Relaxed structures: Li2NbBiO6

Biaxial strain was applied to Li2NbBiO6 in the (0001) plane. Positive strain is tensile. Indices refer to the conventional cell of the ordered crystal (R3). The atoms and the rest of the lattice relaxed, so that the only stress is the imposed one.

Li2NbBiO6 (R3), unstable to distortion according to a learned potential, relaxed in PBEsol (VASP):
{"group": "R3", "cell": {"a": 5.385, "c": 30.499}, "sites": [["Bi", "3a", 0, 0, 0.333], ["Bi", "3a", 0, 0, 0.5882], ["Li", "3a", 0, 0, 0.0529], ["Li", "3a", 0, 0, 0.1436], ["Li", "3a", 0, 0, 0.7184], ["Li", "3a", 0, 0, 0.8056], ["Nb", "3a", 0, 0, 0.4318], ["Nb", "3a", 0, 0, 0.9128], ["O", "9b", 0.0022, 0.709, 0.3764], ["O", "9b", 0.0184, 0.3491, 0.122], ["O", "9b", 0.0226, 0.3524, 0.6236], ["O", "9b", 0.0523, 0.707, 0.5493]]}

Li2NbBiO6 (R3), -1% biaxial strain in the (0001) plane, relaxed in PBEsol (VASP):
{"group": "R3", "cell": {"a": 5.332, "c": 30.503}, "sites": [["Bi", "3a", 0, 0, 0.333], ["Bi", "3a", 0, 0, 0.5874], ["Li", "3a", 0, 0, 0.0567], ["Li", "3a", 0, 0, 0.146], ["Li", "3a", 0, 0, 0.7198], ["Li", "3a", 0, 0, 0.8062], ["Nb", "3a", 0, 0, 0.4317], ["Nb", "3a", 0, 0, 0.9118], ["O", "9b", 0.0017, 0.7071, 0.3765], ["O", "9b", 0.016, 0.3448, 0.1217], ["O", "9b", 0.0228, 0.3536, 0.6229], ["O", "9b", 0.0469, 0.702, 0.548]]}

Li2NbBiO6 (R3), +1% biaxial strain in the (0001) plane, relaxed in PBEsol (VASP):
{"group": "R3", "cell": {"a": 5.439, "c": 30.508}, "sites": [["Bi", "3a", 0, 0, 0.333], ["Bi", "3a", 0, 0, 0.5891], ["Li", "3a", 0, 0, 0.0494], ["Li", "3a", 0, 0, 0.1412], ["Li", "3a", 0, 0, 0.7171], ["Li", "3a", 0, 0, 0.8048], ["Nb", "3a", 0, 0, 0.4319], ["Nb", "3a", 0, 0, 0.9138], ["O", "9b", 0.0022, 0.7106, 0.3762], ["O", "9b", 0.0206, 0.353, 0.1221], ["O", "9b", 0.0224, 0.3514, 0.6244], ["O", "9b", 0.0576, 0.712, 0.5505]]}

Li2NbBiO6 (R3), +2% biaxial strain in the (0001) plane, relaxed in PBEsol (VASP):
{"group": "R3", "cell": {"a": 5.493, "c": 30.535}, "sites": [["Bi", "3a", 0, 0, 0.333], ["Bi", "3a", 0, 0, 0.5901], ["Li", "3a", 0, 0, 0.0462], ["Li", "3a", 0, 0, 0.1388], ["Li", "3a", 0, 0, 0.7159], ["Li", "3a", 0, 0, 0.804], ["Nb", "3a", 0, 0, 0.432], ["Nb", "3a", 0, 0, 0.9148], ["O", "9b", 0.0006, 0.3106, 0.4554], ["O", "9b", 0.002, 0.7119, 0.3761], ["O", "9b", 0.0221, 0.3506, 0.6251], ["O", "9b", 0.0626, 0.7166, 0.5519]]}

Li2NbBiO6 (R3), +2% biaxial strain in the (0001) plane, other dimensions held, relaxed in PBEsol (VASP):
{"group": "R3", "cell": {"a": 5.493, "c": 30.507}, "sites": [["Bi", "3a", 0, 0, 0.333], ["Bi", "3a", 0, 0, 0.59], ["Li", "3a", 0, 0, 0.0463], ["Li", "3a", 0, 0, 0.139], ["Li", "3a", 0, 0, 0.7159], ["Li", "3a", 0, 0, 0.804], ["Nb", "3a", 0, 0, 0.4321], ["Nb", "3a", 0, 0, 0.9147], ["O", "9b", 0.0004, 0.3106, 0.4555], ["O", "9b", 0.002, 0.7119, 0.3761], ["O", "9b", 0.0222, 0.3505, 0.625], ["O", "9b", 0.0625, 0.7164, 0.5517]]}
